Relaxed structures: TiSSe

The amount of Sb in TiSSe was varied, by putting it in place of one Se atom (site 2 of 3) in cells of 36 and 18 atoms. In each cell the atoms and the lattice relaxed.

Sb substituting for Se (site 2 of 3) in TiSSe (P3m1), 8.33% Sb, relaxed in PBE+D3(BJ) (VASP):
{"group": "P3m1", "cell": {"a": 6.829, "c": 17.199}, "sites": [["S", "1a", 0, 0, 0.0896], ["S", "1c", "2/3", "1/3", 0.2457], ["S", "1c", "2/3", "1/3", 0.5755], ["S", "3d", 0.0006, 0.5003, 0.0899], ["S", "3d", 0.1657, 0.3313, 0.5797], ["S", "3d", 0.1666, 0.3333, 0.2457], ["Sb", "1a", 0, 0, 0.773], ["Se", "1a", 0, 0, 0.4192], ["Se", "1c", "2/3", "1/3", 0.9163], ["Se", "3d", 0.0004, 0.5002, 0.4191], ["Se", "3d", 0.002, 0.501, 0.7533], ["Se", "3d", 0.1662, 0.3323, 0.9162], ["Ti", "1b", "1/3", "2/3", 0.0107], ["Ti", "1b", "1/3", "2/3", 0.3247], ["Ti", "1b", "1/3", "2/3", 0.6577], ["Ti", "3d", 0.3332, 0.1666, 0.3249], ["Ti", "3d", 0.3336, 0.1668, 0.0108], ["Ti", "3d", 0.3421, 0.171, 0.6563]]}

Sb substituting for Se (site 2 of 3) in TiSSe (P3m1), 16.7% Sb, relaxed in PBE+D3(BJ) (VASP):
18
Lattice="3.3988 0 0 -1.6994 2.9435 0 0 0 35.1689" pbc="T T T"
Ti 0 0 0.11
S 0 1.962 1.48
S 1.699 0.981 4.167
Ti 0 0 5.534
Se 0 1.962 7.166
S 1.699 0.981 9.932
Ti 0 0 11.255
Sb 0 1.962 13.42
Se 1.699 0.981 16.39
Ti 0 0 18.018
S 0 1.962 19.391
S 1.699 0.981 22.075
Ti 0 0 23.443
Se 0 1.962 25.073
S 1.699 0.981 27.819
Ti 0 0 29.191
Se 0 1.962 30.82
Se 1.699 0.981 33.65
